Relaxed structures: Ga3AlN3P

In Ga3AlN3P, one N atom in 12 (site 1 of 3) was replaced by O, Si or As. All runs used one cell of 32 atoms, in which the atoms and the lattice relaxed.

Ga3AlN3P (Pm), relaxed in r2SCAN+D3(BJ):
{"group": "Pm", "cell": {"a": 5.408, "b": 3.309, "c": 5.784, "beta": 90.41}, "sites": [["Al", "1b", 0.4894, 0.5, 0.8329], ["Ga", "1a", 0.5489, 0, 0.3326], ["Ga", "1a", 0.983, 0, 0.7008], ["Ga", "1b", 0.9805, 0.5, 0.1298], ["N", "1a", 0.6156, 0, 0.6862], ["N", "1b", 0.1302, 0.5, 0.8305], ["N", "1b", 0.6227, 0.5, 0.147], ["P", "1a", 0.1297, 0, 0.3403]]}

O substituting for N (site 1 of 3) in Ga3AlN3P (Pm), 1 in 12, relaxed in r2SCAN:
32
Lattice="-5.4572 0 -5.7381 5.4958 0 -5.7737 5.4765 -6.679 -0.0178" pbc="T T T"
N 3.476 -5.009 -10.673
Ga 3.018 -3.346 -9.624
P 6.209 -6.676 -9.525
N 3.364 -3.334 -7.582
N -2.112 -0.006 -7.564
N 3.428 -0.009 -7.573
Ga -0.045 -3.355 -7.501
Ga 5.358 -3.265 -7.451
Ga -0.118 -0.075 -7.433
O 6.433 -5.009 -6.798
Al 8.289 -5.009 -6.76
N 0.734 -5.009 -6.728
Al 2.688 -5.009 -6.72
Al -2.781 -1.673 -6.702
N 0.74 -1.707 -6.724
Al 2.696 -1.666 -6.72
Ga 5.304 -5.009 -5.114
Ga -0.075 -5.009 -4.98
Ga -0.105 -1.69 -4.983
Ga 5.372 -1.65 -5.001
N 3.366 -5.009 -4.893
N -2.052 -1.673 -4.894
N 3.424 -1.666 -4.912
Ga 8.476 -6.673 -3.886
P 6.189 -6.641 -3.886
P 6.189 -3.377 -3.886
P 0.713 -3.343 -3.751
Ga 2.998 -3.326 -3.839
Ga -2.478 -0.013 -3.822
Ga 5.413 -6.664 -1.763
N 3.409 -3.33 -1.817
N 0.721 -1.633 -0.968

O substituting for N (site 1 of 3) in Ga3AlN3P (Pm), 1 in 12, relaxed in PBEsol:
32
Lattice="-5.4507 0 -5.7392 5.4886 0 -5.7742 5.4697 -6.6829 -0.0175" pbc="T T T"
N 3.463 -5.012 -10.675
Ga 3.027 -3.347 -9.623
P 6.21 -6.674 -9.529
N 3.365 -3.337 -7.581
N -2.105 -0.005 -7.564
N 3.414 -0.007 -7.575
Ga -0.054 -3.358 -7.496
Ga 5.349 -3.259 -7.458
Ga -0.121 -0.082 -7.441
O 6.382 -5.012 -6.791
Al 8.261 -5.012 -6.761
N 0.731 -5.012 -6.734
Al 2.685 -5.012 -6.726
Al -2.779 -1.674 -6.705
N 0.737 -1.708 -6.73
Al 2.69 -1.667 -6.722
Ga 5.308 -5.012 -5.089
Ga -0.081 -5.012 -4.987
Ga -0.103 -1.694 -4.986
Ga 5.367 -1.647 -5.004
N 3.376 -5.012 -4.901
N -2.05 -1.675 -4.894
N 3.42 -1.666 -4.911
P 6.188 -6.654 -3.876
Ga 8.478 -6.677 -3.884
P 6.188 -3.37 -3.876
P 0.721 -3.35 -3.755
Ga 3.008 -3.328 -3.844
Ga -2.461 -0.014 -3.827
Ga 5.397 -6.666 -1.756
N 3.395 -3.335 -1.819
N 0.718 -1.633 -0.973

O substituting for N (site 1 of 3) in Ga3AlN3P (Pm), 1 in 12, relaxed in r2SCAN+D3(BJ):
32
Lattice="-5.4381 0 -5.7138 5.481 0 -5.7535 5.4596 -6.6512 -0.0198" pbc="T T T"
N 3.472 -4.988 -10.633
Ga 3.014 -3.333 -9.588
P 6.193 -6.649 -9.485
N 3.354 -3.321 -7.554
Ga -0.04 -3.339 -7.474
N -2.106 -0.005 -7.534
N 3.423 -0.011 -7.545
Ga 5.343 -3.258 -7.417
Ga -0.117 -0.067 -7.398
O 6.429 -4.988 -6.784
N 0.734 -4.988 -6.704
Al 2.679 -4.988 -6.695
Al 8.273 -4.988 -6.738
Al -2.77 -1.667 -6.676
N 0.741 -1.698 -6.699
Al 2.689 -1.659 -6.695
Ga 5.281 -4.988 -5.108
Ga -0.07 -4.988 -4.96
Ga -0.103 -1.683 -4.963
Ga 5.356 -1.643 -4.983
N 3.348 -4.988 -4.871
N -2.046 -1.666 -4.874
N 3.414 -1.66 -4.894
P 6.173 -6.609 -3.877
Ga 8.452 -6.644 -3.874
P 6.173 -3.368 -3.877
Ga 2.989 -3.312 -3.823
Ga -2.47 -0.014 -3.804
P 0.712 -3.327 -3.732
Ga 5.398 -6.638 -1.761
N 3.401 -3.315 -1.811
N 0.72 -1.628 -0.966

Si substituting for N (site 1 of 3) in Ga3AlN3P (Pm), 1 in 12, spin-polarized, relaxed in r2SCAN:
32
Lattice="-5.5647 0 -5.7808 5.5913 0 -5.8049 5.578 -6.7544 -0.0121" pbc="T T T"
N 3.655 -5.066 -10.694
Ga 3.059 -3.392 -9.709
P 0.74 -0.067 -9.581
N 3.338 -3.315 -7.657
Ga 5.316 -3.147 -7.552
N -2.24 -0.062 -7.645
N 3.598 -0.038 -7.636
Ga 0.026 -3.387 -7.547
Ga -0.262 -0.231 -7.54
Si 6.384 -5.066 -6.905
N 0.761 -5.066 -6.753
Al 2.727 -5.066 -6.765
Al 8.725 -5.066 -6.792
N 0.742 -1.755 -6.77
Al -2.862 -1.719 -6.757
Al 2.716 -1.659 -6.769
Ga 5.453 -1.691 -5.057
Ga 0.021 -5.066 -4.952
Ga -0.125 -1.686 -5.045
N 3.487 -1.685 -4.953
N 3.333 -5.066 -4.877
Ga 5.235 -5.066 -4.915
N -2.091 -1.692 -4.941
P 6.316 -6.733 -3.901
Ga 8.624 -6.739 -3.929
P 6.316 -3.398 -3.901
P 0.727 -3.31 -3.788
Ga 3.025 -3.33 -3.823
Ga -2.553 -0.047 -3.811
Ga 5.591 -6.745 -1.767
N 3.585 -3.339 -1.844
N 0.729 -1.622 -0.977

Si substituting for N (site 1 of 3) in Ga3AlN3P (Pm), 1 in 12, spin-polarized, relaxed in PBEsol:
32
Lattice="-5.5741 0 -5.7864 5.5944 0 -5.8044 5.5843 -6.7187 -0.009" pbc="T T T"
N 3.664 -5.039 -10.688
Ga 3.063 -3.374 -9.71
P 0.745 -0.079 -9.565
N 3.324 -3.299 -7.66
N -2.261 -0.061 -7.651
Ga 5.292 -3.133 -7.554
N 3.603 -0.041 -7.637
Ga 0.021 -3.37 -7.548
Ga -0.292 -0.226 -7.545
Si 6.402 -5.039 -6.94
Al 2.721 -5.039 -6.767
Al 8.741 -5.039 -6.781
Al -2.875 -1.719 -6.762
N 0.735 -1.736 -6.773
Al 2.709 -1.64 -6.771
N 0.755 -5.039 -6.748
Ga -0.135 -1.671 -5.051
Ga 5.449 -1.688 -5.06
Ga 5.241 -5.039 -4.97
N 3.487 -1.678 -4.951
Ga 0.027 -5.039 -4.946
N 3.332 -5.039 -4.877
N -2.097 -1.682 -4.942
P 6.326 -6.686 -3.895
Ga 8.637 -6.704 -3.924
P 6.326 -3.393 -3.895
P 0.735 -3.28 -3.77
Ga 3.042 -3.317 -3.817
Ga -2.543 -0.042 -3.808
Ga 5.595 -6.708 -1.762
N 3.593 -3.319 -1.841
N 0.724 -1.623 -0.978

Si substituting for N (site 1 of 3) in Ga3AlN3P (Pm), 1 in 12, spin-polarized, relaxed in r2SCAN+D3(BJ):
32
Lattice="-5.5468 0 -5.7582 5.5724 0 -5.7814 5.5596 -6.7283 -0.0116" pbc="T T T"
N 3.643 -5.046 -10.65
Ga 3.049 -3.38 -9.67
P 0.739 -0.068 -9.537
N 3.323 -3.303 -7.625
N -2.237 -0.061 -7.613
N 3.586 -0.04 -7.605
Ga 0.027 -3.374 -7.518
Ga 5.293 -3.133 -7.518
Ga -0.267 -0.231 -7.507
Si 6.366 -5.046 -6.888
Al 8.699 -5.046 -6.764
N 0.758 -5.046 -6.726
Al 2.716 -5.046 -6.74
Al -2.854 -1.714 -6.73
N 0.741 -1.748 -6.743
Al 2.705 -1.65 -6.742
Ga -0.126 -1.681 -5.024
Ga 5.434 -1.684 -5.036
Ga 0.023 -5.046 -4.929
N 3.318 -5.046 -4.858
Ga 5.216 -5.046 -4.905
N -2.085 -1.686 -4.921
N 3.474 -1.678 -4.932
P 6.296 -6.704 -3.887
Ga 8.596 -6.713 -3.912
P 6.296 -3.388 -3.887
P 0.726 -3.296 -3.767
Ga 3.017 -3.317 -3.807
Ga -2.542 -0.047 -3.795
Ga 5.574 -6.718 -1.76
N 3.574 -3.324 -1.835
N 0.728 -1.616 -0.974

As substituting for N (site 1 of 3) in Ga3AlN3P (Pm), 1 in 12, relaxed in r2SCAN:
32
Lattice="-5.5303 0 -5.8567 5.5503 0 -5.8751 5.5403 -6.747 -0.0092" pbc="T T T"
N 3.594 -5.06 -10.838
Ga 3.026 -3.382 -9.832
P 0.725 -0.087 -9.776
Ga 5.302 -3.128 -7.751
N 3.335 -3.315 -7.747
Ga -0.239 -0.245 -7.742
N -2.206 -0.058 -7.738
N 3.538 -0.024 -7.718
Ga 0.013 -3.375 -7.605
As 6.281 -5.06 -6.921
Al 8.637 -5.06 -6.859
N 0.73 -1.714 -6.859
Al 2.699 -1.658 -6.85
N 0.759 -5.06 -6.824
Al 2.732 -5.06 -6.836
Al -2.842 -1.715 -6.841
Ga 5.413 -1.726 -5.146
Ga -0.127 -1.648 -5.137
Ga 0.004 -5.06 -5.024
N -2.086 -1.685 -5.012
N 3.454 -1.688 -5.021
N 3.35 -5.06 -4.936
Ga 5.273 -5.06 -4.87
Ga 8.556 -6.739 -3.975
P 6.263 -3.356 -3.867
P 0.715 -3.286 -3.91
Ga 3.007 -3.34 -3.881
Ga -2.534 -0.034 -3.871
P 0.722 -0.018 -3.858
N 3.528 -3.349 -1.852
Ga 5.543 -6.746 -1.748
N 0.72 -1.66 -0.993

As substituting for N (site 1 of 3) in Ga3AlN3P (Pm), 1 in 12, relaxed in PBEsol:
32
Lattice="-5.5307 0 -5.8532 5.553 0 -5.8737 5.5419 -6.7322 -0.0102" pbc="T T T"
N 3.603 -5.049 -10.829
Ga 3.038 -3.375 -9.828
P 0.732 -0.094 -9.762
N 3.328 -3.309 -7.747
Ga 5.291 -3.117 -7.748
Ga -0.251 -0.249 -7.737
N -2.213 -0.057 -7.737
N 3.543 -0.027 -7.718
Ga 0.014 -3.369 -7.601
As 6.291 -5.049 -6.929
Al 8.653 -5.049 -6.857
N 0.729 -1.708 -6.857
N 0.758 -5.049 -6.821
Al 2.734 -5.049 -6.836
Al -2.846 -1.716 -6.84
Al 2.695 -1.65 -6.85
Ga 5.41 -1.723 -5.15
Ga -0.132 -1.643 -5.139
Ga 0.012 -5.049 -5.018
N -2.089 -1.681 -5.008
N 3.453 -1.685 -5.018
N 3.344 -5.049 -4.933
Ga 5.269 -5.049 -4.878
Ga 8.568 -6.723 -3.975
P 0.721 -3.272 -3.899
Ga 3.018 -3.331 -3.876
P 6.271 -3.348 -3.866
Ga -2.524 -0.035 -3.865
P 0.729 -0.018 -3.856
N 3.532 -3.339 -1.854
Ga 5.544 -6.73 -1.748
N 0.718 -1.658 -0.994

As substituting for N (site 1 of 3) in Ga3AlN3P (Pm), 1 in 12, relaxed in r2SCAN+D3(BJ):
32
Lattice="-5.511 0 -5.834 5.5318 0 -5.8531 5.5214 -6.7213 -0.0095" pbc="T T T"
N 3.583 -5.041 -10.796
Ga 3.018 -3.37 -9.794
P 0.725 -0.088 -9.737
N 3.321 -3.304 -7.718
Ga 5.281 -3.116 -7.722
Ga -0.24 -0.245 -7.713
N -2.201 -0.057 -7.708
N 3.527 -0.026 -7.689
Ga 0.014 -3.362 -7.576
As 6.262 -5.041 -6.897
N 0.757 -5.041 -6.799
Al 2.723 -5.041 -6.811
Al 8.61 -5.041 -6.834
Al -2.833 -1.71 -6.815
N 0.729 -1.706 -6.834
Al 2.689 -1.651 -6.825
Ga 5.394 -1.72 -5.128
Ga -0.128 -1.641 -5.118
Ga 0.006 -5.041 -5.004
N -2.081 -1.679 -4.993
N 3.441 -1.682 -5.002
N 3.335 -5.041 -4.917
Ga 5.253 -5.041 -4.854
Ga 8.529 -6.712 -3.96
P 0.714 -3.273 -3.893
Ga 2.999 -3.326 -3.864
P 6.243 -3.344 -3.853
Ga -2.523 -0.035 -3.855
P 0.722 -0.017 -3.843
N 3.517 -3.335 -1.845
Ga 5.525 -6.72 -1.742
N 0.719 -1.654 -0.99
